Crystal record: Sr2MgWSe6 (I4/m)

This crystal was derived from Sr2MgWO6 (I4/m) by replacing O by Se.

Method
VASP relaxed the cell in PBEsol, with PBE PAW potentials (Mg, Se, Sr_sv, W_sv), a 520 eV cutoff, Gaussian smearing of 0.1 eV. That geometry also served for r2SCAN (VASP). A copy was also relaxed with the machine-learned potential PET-OMAD-S.

Computing times, on virtual CPUs of a shared server
Method | k-points | One run
PBEsol (VASP) | 6×6×6 | 3.7 min on 2 CPUs
r2SCAN (VASP) | 6×6×6 | 9.4 min on 4 CPUs
PET-OMAD-S | n/a | under 1 s on 1 CPU
One run is the wall time to compute the 10-atom cell from scratch, at fixed geometry with those k-points, plus any analysis of its bands, orbitals and charges, which differs between methods.

A machine-learned potential finds that this structure, once disturbed, distorts and gains at least 26 meV per atom. The density of states is a broadened average over interpolated bands, and can be 20% or more from the value at the Fermi level itself. The orbitals' densities at the program's own Fermi level add up to more than the PBEsol density of states. Two such values in three are over 10% too low, and some by half.

Structure
The crystal is tetragonal (I4/m). Its primitive cell in extended XYZ format, in Å:
10
Lattice="5.3612 0 4.7863 5.3612 0 -4.7863 -5.3612 4.7863 0" pbc="T T T"
Se 7.927 0 0
Se 2.796 0 0
Se 5.361 2.353 -0.797
Se 5.361 0.797 2.353
Se 0 2.433 0.797
Se 0 3.989 -2.353
Mg 0 0 0
Sr 2.681 2.393 2.393
Sr 2.681 2.393 -2.393
W 5.361 0 0

Stability
At 0 K, PET-OMAD-S finds it unstable, with imaginary vibration at the zone centre (down to 80i cm⁻¹).

Properties
Property | Method and value
Formation energy (eV/atom) | PBEsol gives −0.996
Volume per atom (Å³) | PBEsol gives 24.56, PET-OMAD-S gives 24.62
Density of states at E_F (states/eV per atom) | PBEsol gives 0.31, r2SCAN gives 0.23

It has no band gap in PBEsol, and the states at the Fermi level are mainly W d and Se p.